Relaxed structures: RuNiAl3

One point defect at a time was put into RuNiAl3: Al-on-Ni antisite; Ru-on-Ni antisite; Ru vacancy. The perfect cell has 25 atoms. Its lattice was held, and the atoms relaxed.

A neutral Al-on-Ni antisite in RuNiAl3 (I4mm), 25-atom cell, relaxed in PBEsol:
{"group": "I4", "cell": {"a": 6.833, "c": 13.947}, "sites": [["Al", "2a", 0, 0, 0.2043], ["Al", "2a", 0, 0, 0.3993], ["Al", "2a", 0, 0, 0.5873], ["Al", "2a", 0, 0, 0.998], ["Al", "8c", 0.1017, 0.2934, 0.707], ["Al", "8c", 0.1027, 0.316, 0.0941], ["Al", "8c", 0.1062, 0.3181, 0.8994], ["Ni", "8c", 0.1115, 0.3012, 0.5052], ["Ru", "2a", 0, 0, 0.8074], ["Ru", "8c", 0.1015, 0.3002, 0.2952]]}

A neutral Ru-on-Ni antisite in RuNiAl3 (I4mm), 25-atom cell, relaxed in PBEsol:
{"group": "I4", "cell": {"a": 6.833, "c": 13.947}, "sites": [["Al", "2a", 0, 0, 0.2027], ["Al", "2a", 0, 0, 0.3995], ["Al", "2a", 0, 0, 0.5907], ["Al", "8c", 0.0995, 0.3017, 0.9002], ["Al", "8c", 0.0995, 0.3075, 0.0922], ["Al", "8c", 0.1011, 0.2989, 0.7069], ["Ni", "8c", 0.1087, 0.2984, 0.5051], ["Ru", "2a", 0, 0, 0.0063], ["Ru", "2a", 0, 0, 0.7947], ["Ru", "8c", 0.0991, 0.3002, 0.2972]]}

A neutral Ru vacancy in RuNiAl3 (I4mm), 25-atom cell, relaxed in PBEsol:
{"group": "I4", "cell": {"a": 6.833, "c": 13.947}, "sites": [["Al", "2a", 0, 0, 0.6038], ["Al", "2a", 0, 0, 0.7962], ["Al", "2a", 0, 0, 0.9804], ["Al", "8c", 0.0965, 0.2765, 0.1107], ["Al", "8c", 0.0988, 0.3085, 0.4946], ["Al", "8c", 0.1008, 0.2918, 0.2998], ["Ni", "2a", 0, 0, 0.415], ["Ni", "8c", 0.1062, 0.3079, 0.9009], ["Ru", "8c", 0.094, 0.3033, 0.6958]]}
